Relaxed structures: TaW7

In TaW7, every Ta atom was replaced by Al or Mo. Each began in the structure of TaW7, and the atoms and the lattice relaxed within its symmetry.

TaW7 (P4/mmm), relaxed in LDA (VASP):
{"group": "P4/mmm", "cell": {"a": 4.46, "c": 6.307}, "sites": [["Ta", "1a", 0, 0, 0], ["W", "1b", 0, 0, 0.5], ["W", "1c", 0.5, 0.5, 0], ["W", "1d", 0.5, 0.5, 0.5], ["W", "4i", 0, 0.5, 0.2519]]}

TaW7 (P4/mmm), relaxed in MS-PBEl (VASP):
{"group": "P4/mmm", "cell": {"a": 4.485, "c": 6.344}, "sites": [["Ta", "1a", 0, 0, 0], ["W", "1b", 0, 0, 0.5], ["W", "1c", 0.5, 0.5, 0], ["W", "1d", 0.5, 0.5, 0.5], ["W", "4i", 0, 0.5, 0.252]]}

TaW7 (P4/mmm), relaxed in TPSS (VASP):
{"group": "P4/mmm", "cell": {"a": 4.483, "c": 6.342}, "sites": [["Ta", "1a", 0, 0, 0], ["W", "1b", 0, 0, 0.5], ["W", "1c", 0.5, 0.5, 0], ["W", "1d", 0.5, 0.5, 0.5], ["W", "4i", 0, 0.5, 0.2525]]}

AlW7 (P4/mmm), relaxed in PBEsol (Quantum ESPRESSO):
{"group": "P4/mmm", "cell": {"a": 4.426, "c": 6.349}, "sites": [["Al", "1a", 0, 0, 0], ["W", "1b", 0, 0, 0.5], ["W", "1c", 0.5, 0.5, 0], ["W", "1d", 0.5, 0.5, 0.5], ["W", "4i", 0, 0.5, 0.2541]]}

AlW7 (P4/mmm), relaxed in LDA (VASP):
{"group": "P4/mmm", "cell": {"a": 4.407, "c": 6.321}, "sites": [["Al", "1a", 0, 0, 0], ["W", "1b", 0, 0, 0.5], ["W", "1c", 0.5, 0.5, 0], ["W", "1d", 0.5, 0.5, 0.5], ["W", "4i", 0, 0.5, 0.2539]]}

AlW7 (P4/mmm), relaxed in MS-PBEl (VASP):
{"group": "P4/mmm", "cell": {"a": 4.433, "c": 6.361}, "sites": [["Al", "1a", 0, 0, 0], ["W", "1b", 0, 0, 0.5], ["W", "1c", 0.5, 0.5, 0], ["W", "1d", 0.5, 0.5, 0.5], ["W", "4i", 0, 0.5, 0.2543]]}

AlW7 (P4/mmm), relaxed in TPSS (VASP):
{"group": "P4/mmm", "cell": {"a": 4.427, "c": 6.353}, "sites": [["Al", "1a", 0, 0, 0], ["W", "1b", 0, 0, 0.5], ["W", "1c", 0.5, 0.5, 0], ["W", "1d", 0.5, 0.5, 0.5], ["W", "4i", 0, 0.5, 0.2543]]}

MoW7 (P4/mmm), relaxed in r2SCAN (VASP):
{"group": "P4/mmm", "cell": {"a": 4.485, "c": 6.341}, "sites": [["Mo", "1a", 0, 0, 0], ["W", "1b", 0, 0, 0.5], ["W", "1c", 0.5, 0.5, 0], ["W", "1d", 0.5, 0.5, 0.5], ["W", "4i", 0, 0.5, 0.2496]]}

MoW7 (P4/mmm), relaxed in PBEsol (Quantum ESPRESSO):
{"group": "P4/mmm", "cell": {"a": 4.458, "c": 6.303}, "sites": [["Mo", "1a", 0, 0, 0], ["W", "1b", 0, 0, 0.5], ["W", "1c", 0.5, 0.5, 0], ["W", "1d", 0.5, 0.5, 0.5], ["W", "4i", 0, 0.5, 0.2496]]}

MoW7 (P4/mmm), relaxed in LDA (VASP):
{"group": "P4/mmm", "cell": {"a": 4.44, "c": 6.276}, "sites": [["Mo", "1a", 0, 0, 0], ["W", "1b", 0, 0, 0.5], ["W", "1c", 0.5, 0.5, 0], ["W", "1d", 0.5, 0.5, 0.5], ["W", "4i", 0, 0.5, 0.2496]]}

MoW7 (P4/mmm), relaxed in MS-PBEl (VASP):
{"group": "P4/mmm", "cell": {"a": 4.466, "c": 6.315}, "sites": [["Mo", "1a", 0, 0, 0], ["W", "1b", 0, 0, 0.5], ["W", "1c", 0.5, 0.5, 0], ["W", "1d", 0.5, 0.5, 0.5], ["W", "4i", 0, 0.5, 0.2497]]}

MoW7 (P4/mmm), relaxed in TPSS (VASP):
{"group": "P4/mmm", "cell": {"a": 4.462, "c": 6.309}, "sites": [["Mo", "1a", 0, 0, 0], ["W", "1b", 0, 0, 0.5], ["W", "1c", 0.5, 0.5, 0], ["W", "1d", 0.5, 0.5, 0.5], ["W", "4i", 0, 0.5, 0.25]]}
